Relaxed structures: K2CdThTe4

In K2CdThTe4, a fraction x of the Te atoms was replaced by S. Every composition used one cell of 8 atoms with 4 of these sites, and the atoms and the lattice relaxed.

K2CdThTe4 (P2/m), relaxed in r2SCAN+D4:
{"group": "P2/m", "cell": {"a": 7.852, "b": 4.517, "c": 8.607, "beta": 108.98}, "sites": [["Cd", "1f", 0, 0.5, 0.5], ["K", "1a", 0, 0, 0], ["K", "1e", 0.5, 0.5, 0], ["Te", "2m", 0.2271, 0, 0.7002], ["Te", "2n", 0.2673, 0.5, 0.2775], ["Th", "1g", 0.5, 0, 0.5]]}

K2CdThTe3S (Pm), relaxed in PBEsol:
{"group": "Pm", "cell": {"a": 7.384, "b": 4.629, "c": 8.319, "beta": 102.29}, "sites": [["Cd", "1b", 0.0915, 0.5, 0.5855], ["K", "1a", 0.964, 0, 0.003], ["K", "1b", 0.5176, 0.5, 0.014], ["S", "1a", 0.6859, 0, 0.2346], ["Te", "1a", 0.2749, 0, 0.7474], ["Te", "1b", 0.2232, 0.5, 0.2907], ["Te", "1b", 0.741, 0.5, 0.6677], ["Th", "1a", 0.5017, 0, 0.4571]]}

K2CdThTe3S (Pm), relaxed in r2SCAN+D4:
{"group": "Pm", "cell": {"a": 7.479, "b": 4.674, "c": 8.325, "beta": 102.78}, "sites": [["Cd", "1b", 0.0869, 0.5, 0.5822], ["K", "1a", 0.9641, 0, 0.0039], ["K", "1b", 0.5179, 0.5, 0.0128], ["S", "1a", 0.6895, 0, 0.2374], ["Te", "1a", 0.2708, 0, 0.7454], ["Te", "1b", 0.224, 0.5, 0.2882], ["Te", "1b", 0.7426, 0.5, 0.6725], ["Th", "1a", 0.5042, 0, 0.4577]]}

K2CdThTe2S2 (P2/m), unstable to distortion according to a learned potential, relaxed in PBEsol:
{"group": "P2/m", "cell": {"a": 7.716, "b": 4.217, "c": 8.171, "beta": 110.17}, "sites": [["Cd", "1f", 0, 0.5, 0.5], ["K", "1a", 0, 0, 0], ["K", "1e", 0.5, 0.5, 0], ["S", "2n", 0.3045, 0.5, 0.2976], ["Te", "2m", 0.2238, 0, 0.7083], ["Th", "1g", 0.5, 0, 0.5]]}

K2CdThTe2S2 (P2/m), unstable to distortion according to a learned potential, relaxed in r2SCAN+D4:
{"group": "P2/m", "cell": {"a": 7.774, "b": 4.246, "c": 8.218, "beta": 110.17}, "sites": [["Cd", "1f", 0, 0.5, 0.5], ["K", "1a", 0, 0, 0], ["K", "1e", 0.5, 0.5, 0], ["S", "2n", 0.3021, 0.5, 0.2961], ["Te", "2m", 0.2245, 0, 0.71], ["Th", "1g", 0.5, 0, 0.5]]}

K2CdThTeS3 (Pm), relaxed in PBEsol:
{"group": "Pm", "cell": {"a": 7.561, "b": 4.151, "c": 7.846, "beta": 110.89}, "sites": [["Cd", "1b", 0.9509, 0.5, 0.5158], ["K", "1a", 0.0034, 0, 0.0195], ["K", "1b", 0.5234, 0.5, 0.0068], ["S", "1a", 0.7618, 0, 0.299], ["S", "1b", 0.3097, 0.5, 0.2771], ["S", "1b", 0.718, 0.5, 0.7102], ["Te", "1a", 0.2201, 0, 0.6896], ["Th", "1a", 0.5127, 0, 0.4819]]}

K2CdThTeS3 (Pm), relaxed in r2SCAN+D4:
{"group": "Pm", "cell": {"a": 7.552, "b": 4.182, "c": 7.905, "beta": 110.57}, "sites": [["Cd", "1b", 0.9592, 0.5, 0.5143], ["K", "1a", 0.998, 0, 0.0169], ["K", "1b", 0.5266, 0.5, 0.009], ["S", "1a", 0.7636, 0, 0.2992], ["S", "1b", 0.3023, 0.5, 0.2748], ["S", "1b", 0.7177, 0.5, 0.7069], ["Te", "1a", 0.2234, 0, 0.6986], ["Th", "1a", 0.5091, 0, 0.4804]]}

K2CdThS4 (P2/m), relaxed in PBEsol:
{"group": "P2/m", "cell": {"a": 6.886, "b": 4.098, "c": 7.725, "beta": 109.12}, "sites": [["Cd", "1f", 0, 0.5, 0.5], ["K", "1a", 0, 0, 0], ["K", "1e", 0.5, 0.5, 0], ["S", "2m", 0.2301, 0, 0.698], ["S", "2n", 0.2723, 0.5, 0.2856], ["Th", "1g", 0.5, 0, 0.5]]}

K2CdThS4 (P2/m), relaxed in r2SCAN+D4:
{"group": "P2/m", "cell": {"a": 6.951, "b": 4.127, "c": 7.746, "beta": 108.95}, "sites": [["Cd", "1f", 0, 0.5, 0.5], ["K", "1a", 0, 0, 0], ["K", "1e", 0.5, 0.5, 0], ["S", "2m", 0.2316, 0, 0.6997], ["S", "2n", 0.27, 0.5, 0.2855], ["Th", "1g", 0.5, 0, 0.5]]}
